Relaxed structures: NaFeO2

In NaFeO2, the spins of the Fe atoms were started parallel, alternating in sign from one plane of Fe to the next, or absent. The atoms, the lattice and the sizes of the moments relaxed in each state.

NaFeO2 (R-3m), spins ferromagnetic, relaxed in LDA:
{"group": "R-3m", "cell": {"a": 2.855, "c": 15.221}, "sites": [["Fe", "3b", 0, 0, 0.5], ["Na", "3a", 0, 0, 0], ["O", "6c", 0, 0, 0.2307]]}

NaFeO2 (started in R-3m), spins alternating (11-20) planes, relaxed in LDA:
{"group": "C2/m", "cell": {"a": 5.055, "b": 2.793, "c": 5.323, "beta": 107.35}, "sites": [["Fe", "2d", 0, 0.5, 0.5], ["Na", "2a", 0, 0, 0], ["O", "4i", 0.2326, 0, 0.6924]]}

NaFeO2 (started in R-3m), spins alternating (10-11) planes, relaxed in LDA:
{"group": "C2/m", "cell": {"a": 5.056, "b": 2.793, "c": 5.324, "beta": 107.35}, "sites": [["Fe", "2d", 0, 0.5, 0.5], ["Na", "2a", 0, 0, 0], ["O", "4i", 0.2326, 0, 0.6924]]}

NaFeO2 (R-3m), no spin, relaxed in LDA:
{"group": "R-3m", "cell": {"a": 2.877, "c": 15.014}, "sites": [["Fe", "3b", 0, 0, 0.5], ["Na", "3a", 0, 0, 0], ["O", "6c", 0, 0, 0.2294]]}
